Relaxed structures: GeO2

The amount of Rh in GeO2 was varied, by putting it in place of one Ge atom in cells of 27 and 18 atoms. In each cell the atoms and the lattice relaxed.

GeO2 (P3121), relaxed in HSE12 (VASP):
{"group": "P3_121", "cell": {"a": 5.06, "c": 5.675}, "sites": [["Ge", "3a", 0, 0.4561, "2/3"], ["O", "6c", 0.1085, 0.7057, 0.4298]]}

GeO2 (P3121), relaxed in LDA (SIESTA):
{"group": "P3_121", "cell": {"a": 4.802, "c": 5.645}, "sites": [["Ge", "3a", 0, 0.4407, "2/3"], ["O", "6c", 0.0591, 0.6789, 0.4118]]}

Rh substituting for Ge in GeO2 (P3121), 16.7% Rh, spin-polarized, relaxed in HSE06 (our DFT code):
18
Lattice="5.0381 0 0 -2.519 4.2489 0.0504 0 0.1371 11.9027" pbc="T T T"
O 0.687 3.79 0.345
O 1.241 1.19 1.291
Rh 2.566 0.023 1.984
O -1.279 3.105 2.727
O 3.206 0.505 3.672
Ge -1.147 2.068 4.142
O 0.493 1.818 4.661
O 3.005 2.715 5.498
Ge 1.371 2.446 6.032
O 0.747 3.968 6.595
O 1.255 1.392 7.416
Ge 2.283 0.091 7.935
O -1.265 3.04 8.505
O 3.266 0.464 9.326
Ge 3.89 1.985 9.888
O 0.486 1.717 10.423
O 3.012 2.614 11.259
Ge 1.372 2.364 11.779

Rh substituting for Ge in GeO2 (P3121), 16.7% Rh, spin-polarized, relaxed in PBEsol (our DFT code):
18
Lattice="4.982 0 0 -2.491 4.1604 0.0051 0 0.0064 11.8895" pbc="T T T"
O 0.697 3.819 0.294
O 1.146 1.171 1.264
Rh 2.492 0.001 1.982
O -1.345 2.991 2.704
O 3.188 0.344 3.674
Ge -1.107 1.946 4.113
O 0.557 1.654 4.589
O 3.039 2.593 5.524
Ge 1.374 2.321 6
O 0.723 3.869 6.504
O 1.176 1.315 7.43
Ge 2.228 0.004 7.926
O -1.315 2.854 8.428
O 3.214 0.3 9.353
Ge 3.865 1.848 9.858
O 0.548 1.575 10.334
O 3.048 2.515 11.268
Ge 1.384 2.223 11.745

Rh substituting for Ge in GeO2 (P3121), 16.7% Rh, spin-polarized, relaxed in r2SCAN (our DFT code):
18
Lattice="4.9698 0 0 -2.4849 4.162 0.0313 0 0.0812 11.8724" pbc="T T T"
O 0.68 3.799 0.29
O 1.173 1.218 1.301
Rh 2.507 0.014 1.979
O -1.312 2.971 2.688
O 3.165 0.39 3.699
Ge -1.115 1.972 4.127
O 0.537 1.71 4.618
O 3.014 2.652 5.504
Ge 1.367 2.38 6.006
O 0.726 3.911 6.534
O 1.191 1.364 7.419
Ge 2.226 0.054 7.915
O -1.294 2.906 8.442
O 3.211 0.359 9.327
Ge 3.852 1.89 9.855
O 0.529 1.618 10.357
O 3.022 2.56 11.244
Ge 1.37 2.298 11.734

Rh substituting for Ge in GeO2 (P3121), 16.7% Rh, spin-polarized, relaxed in r2SCAN+rVV10 (our DFT code):
18
Lattice="4.9065 0 0 -2.4533 4.0893 0.0242 0 0.0596 11.8201" pbc="T T T"
O 0.667 3.784 0.262
O 1.136 1.236 1.321
Rh 2.465 0.01 1.97
O -1.317 2.873 2.643
O 3.121 0.325 3.702
Ge -1.091 1.911 4.105
O 0.563 1.641 4.579
O 3.008 2.626 5.485
Ge 1.359 2.343 5.972
O 0.711 3.877 6.483
O 1.14 1.354 7.4
Ge 2.175 0.04 7.88
O -1.313 2.815 8.385
O 3.164 0.292 9.301
Ge 3.812 1.826 9.812
O 0.555 1.543 10.299
O 3.016 2.528 11.205
Ge 1.362 2.257 11.679

Rh substituting for Ge in GeO2 (P3121), 16.7% Rh, spin-polarized, relaxed in HSE12 (VASP):
18
Lattice="5.032 0 0 -2.516 4.2447 0.0748 0 0.2059 11.8597" pbc="T T T"
O 0.673 3.768 0.353
O 1.27 1.219 1.326
Rh 2.585 0.034 1.977
O -1.246 3.094 2.702
O 3.189 0.545 3.675
Ge -1.154 2.094 4.14
O 0.472 1.863 4.677
O 2.981 2.766 5.464
Ge 1.365 2.497 6.023
O 0.749 4.006 6.599
O 1.273 1.44 7.396
Ge 2.287 0.137 7.906
O -1.243 3.079 8.492
O 3.265 0.513 9.288
Ge 3.881 2.022 9.865
O 0.465 1.753 10.423
O 2.988 2.657 11.211
Ge 1.362 2.425 11.748

Rh substituting for Ge in GeO2 (P3121), 16.7% Rh, spin-polarized, relaxed in LDA (SIESTA):
18
Lattice="4.8527 0 0 -2.4263 3.8963 -0.0401 0 -0.1268 11.8072" pbc="T T T"
O 0.626 3.725 0.186
O 1.096 1.252 1.361
Rh 2.396 -0.021 1.968
O -1.33 2.602 2.534
O 3.052 0.129 3.71
Ge -1.045 1.728 4.071
O 0.624 1.363 4.508
O 3.039 2.502 5.469
Ge 1.374 2.132 5.915
O 0.676 3.693 6.359
O 1.055 1.241 7.415
Ge 2.123 -0.085 7.871
O -1.371 2.486 8.288
O 3.102 0.034 9.344
Ge -1.052 1.595 9.788
O 0.613 1.225 10.233
O 3.05 2.364 11.195
Ge 1.382 1.999 11.632
